Relaxed structures: MnPt12In3

In MnPt12In3, one In atom in 6 (site 1 of 2) was replaced by Mg or Al. All runs used one cell of 32 atoms, in which the atoms and the lattice relaxed.

MnPt12In3 (P4/mmm), spin-polarized, relaxed in r2SCAN:
{"group": "P4/mmm", "cell": {"a": 3.995, "c": 15.911}, "sites": [["In", "1b", 0, 0, 0.5], ["In", "2g", 0, 0, 0.2466], ["Mn", "1a", 0, 0, 0], ["Pt", "1c", 0.5, 0.5, 0], ["Pt", "1d", 0.5, 0.5, 0.5], ["Pt", "2h", 0.5, 0.5, 0.2462], ["Pt", "4i", 0, 0.5, 0.1191], ["Pt", "4i", 0, 0.5, 0.3731]]}

Mg substituting for In (site 1 of 2) in MnPt12In3 (P4/mmm), 1 in 6, spin-polarized, relaxed in PBEsol:
{"group": "I4/mmm", "cell": {"a": 5.599, "c": 31.533}, "sites": [["In", "2b", 0, 0, 0.5], ["In", "4e", 0, 0, 0.1262], ["In", "4e", 0, 0, 0.374], ["Mg", "2a", 0, 0, 0], ["Mn", "4e", 0, 0, 0.25], ["Pt", "4c", 0, 0.5, 0], ["Pt", "4d", 0, 0.5, 0.25], ["Pt", "8g", 0, 0.5, 0.1267], ["Pt", "16m", 0.2483, 0.2483, 0.0625], ["Pt", "16m", 0.2499, 0.2499, 0.3092]]}

Mg substituting for In (site 1 of 2) in MnPt12In3 (P4/mmm), 1 in 6, spin-polarized, relaxed in r2SCAN:
{"group": "I4/mmm", "cell": {"a": 5.636, "c": 31.725}, "sites": [["In", "2b", 0, 0, 0.5], ["In", "4e", 0, 0, 0.126], ["In", "4e", 0, 0, 0.3741], ["Mg", "2a", 0, 0, 0], ["Mn", "4e", 0, 0, 0.25], ["Pt", "4c", 0, 0.5, 0], ["Pt", "4d", 0, 0.5, 0.25], ["Pt", "8g", 0, 0.5, 0.1262], ["Pt", "16m", 0.2483, 0.2483, 0.0623], ["Pt", "16m", 0.2499, 0.2499, 0.3099]]}

Al substituting for In (site 1 of 2) in MnPt12In3 (P4/mmm), 1 in 6, spin-polarized, relaxed in PBEsol:
{"group": "I4/mmm", "cell": {"a": 5.595, "c": 31.488}, "sites": [["Al", "2a", 0, 0, 0], ["In", "2b", 0, 0, 0.5], ["In", "4e", 0, 0, 0.1267], ["In", "4e", 0, 0, 0.3747], ["Mn", "4e", 0, 0, 0.2498], ["Pt", "4c", 0, 0.5, 0], ["Pt", "4d", 0, 0.5, 0.25], ["Pt", "8g", 0, 0.5, 0.1262], ["Pt", "16m", 0.246, 0.246, 0.0617], ["Pt", "16m", 0.2494, 0.2494, 0.3094]]}

Al substituting for In (site 1 of 2) in MnPt12In3 (P4/mmm), 1 in 6, spin-polarized, relaxed in r2SCAN:
{"group": "I4/mmm", "cell": {"a": 5.631, "c": 31.683}, "sites": [["Al", "2a", 0, 0, 0], ["In", "2b", 0, 0, 0.5], ["In", "4e", 0, 0, 0.1266], ["In", "4e", 0, 0, 0.375], ["Mn", "4e", 0, 0, 0.2497], ["Pt", "4c", 0, 0.5, 0], ["Pt", "4d", 0, 0.5, 0.25], ["Pt", "8g", 0, 0.5, 0.1256], ["Pt", "16m", 0.2457, 0.2457, 0.0614], ["Pt", "16m", 0.2493, 0.2493, 0.31]]}
